Computed properties of AlAsSe (P21/m)

AlAsSe was modelled from AlBiSe (P21/m) by replacing Bi by As.

How was it computed?
The geometry is from HSE06+D3 (VASP, 450 eV cutoff) under symmetry constraints. Single-point runs followed with TM (VASP) and r2SCAN+rVV10 (VASP). Values from r2SCAN+D3(BJ) (VASP) follow a separate relaxation.

Computing times, on virtual CPUs of a shared Intel Xeon server
Method | k-points | One run
HSE06+D3 (VASP) | 3×4×2 | 6.5 min on 1 CPU
r2SCAN+D3(BJ) (VASP) | 6×10×5 | 3.2 min on 1 CPU
TM (VASP) | 6×10×5 | 3.7 min on 1 CPU
r2SCAN+rVV10 (VASP) | 6×10×5 | 4.4 min on 1 CPU
One run is the wall time to compute the 6-atom cell from scratch, at fixed geometry with those k-points, plus any analysis of its bands, orbitals and charges, which differs between methods. Semilocal runs correct the energies, forces and stresses of HSE06+D3 (VASP) for a coarse k-mesh, and a single run's time leaves them out.

HSE06+D3 (VASP): In tests on layered crystals, this functional mostly had a layer's own lattice within 1%, but put the layers 2 to 3% too far apart. TM is Tao and Mo's meta-GGA, which comes from an expansion of the density matrix. TM typically makes a semiconductor's gap 1.0 eV too narrow. The HSE06+D3 k-mesh is coarse, which can put its gap about 0.05 eV off.

Where are the atoms?
{"space_group": "P21/m (No. 11)", "abc_angstrom": [6.491, 3.701, 7.102], "angles": [90, 108.9, 90], "sites": [["Al", "2e", 0.8985, 0.25, 0.3154], ["Se", "2e", 0.2642, 0.25, 0.5627], ["As", "2e", 0.1376, 0.75, 0.0352]]}

Al has 1 As at 2.42 and 3 Se at 2.42 to 2.45 Å.

What does the calculation predict?
Property | Method and value
Band gap (eV) | HSE06+D3 gives 1.78, r2SCAN+D3(BJ) gives 1.23, TM gives 1.10, r2SCAN+rVV10 gives 1.24
Formation energy (eV/atom) | r2SCAN+D3(BJ) gives −0.608
Volume per atom (Å³) | HSE06+D3 gives 26.90, r2SCAN+D3(BJ) gives 26.38
Harmonic-mean electron mass (m_e) | r2SCAN+D3(BJ) gives 0.283, TM gives 0.289
Harmonic-mean hole mass (m_e) | r2SCAN+D3(BJ) gives 0.80, TM gives 0.83

In HSE06+D3 the gap is indirect.